Relaxed structures: Cs4P3Cl3

In Cs4P3Cl3, every P atom was replaced by N, As or Sb. Each began in the structure of Cs4P3Cl3, and the atoms and the lattice relaxed within its symmetry.

Cs4P3Cl3 (Cm), unstable to distortion according to a learned potential, relaxed in LDA (SIESTA):
{"group": "Cm", "cell": {"a": 9.736, "b": 8.302, "c": 8.957, "beta": 107.18}, "sites": [["Cl", "2a", 0.2408, 0, 0.2466], ["Cl", "4b", 0.1555, 0.2613, 0.8437], ["Cs", "2a", 0.0335, 0.5, 0.5393], ["Cs", "2a", 0.1436, 0, 0.5591], ["Cs", "2a", 0.4284, 0, 0.0019], ["Cs", "2a", 0.4452, 0.5, 0.9438], ["P", "2a", 0.2772, 0.5, 0.2446], ["P", "4b", 0.3102, 0.3497, 0.4377]]}

Cs4As3Cl3 (Cm), relaxed in LDA (SIESTA):
{"group": "Cm", "cell": {"a": 9.921, "b": 8.531, "c": 8.934, "beta": 108.95}, "sites": [["As", "2a", 0.2883, 0.5, 0.2217], ["As", "4b", 0.3061, 0.3396, 0.4364], ["Cl", "2a", 0.2282, 0, 0.2508], ["Cl", "4b", 0.162, 0.2644, 0.8504], ["Cs", "2a", 0.0332, 0.5, 0.5441], ["Cs", "2a", 0.1455, 0, 0.5698], ["Cs", "2a", 0.4217, 0, 0.02], ["Cs", "2a", 0.447, 0.5, 0.9181]]}

Cs4As3Cl3 (Cm), held on the lattice of Cs4P3Cl3, relaxed in PBEsol (VASP):
{"group": "Cm", "cell": {"a": 9.911, "b": 8.633, "c": 9.392, "beta": 106.35}, "sites": [["As", "2a", 0.2784, 0.5, 0.2357], ["As", "4b", 0.3066, 0.3432, 0.4387], ["Cl", "2a", 0.2397, 0, 0.2536], ["Cl", "4b", 0.1628, 0.2584, 0.8391], ["Cs", "2a", 0.0319, 0.5, 0.548], ["Cs", "2a", 0.1401, 0, 0.5591], ["Cs", "2a", 0.4192, 0, 0.0085], ["Cs", "2a", 0.4519, 0.5, 0.9376]]}

Cs4As3Cl3 (Cm), held on the lattice of Cs4P3Cl3, relaxed in LDA (SIESTA):
{"group": "Cm", "cell": {"a": 9.738, "b": 8.303, "c": 8.951, "beta": 107.22}, "sites": [["As", "2a", 0.2908, 0.5, 0.2228], ["As", "4b", 0.3056, 0.3362, 0.4358], ["Cl", "2a", 0.2254, 0, 0.249], ["Cl", "4b", 0.1618, 0.268, 0.8502], ["Cs", "2a", 0.0304, 0.5, 0.543], ["Cs", "2a", 0.1439, 0, 0.5716], ["Cs", "2a", 0.4262, 0, 0.0178], ["Cs", "2a", 0.4488, 0.5, 0.9217]]}
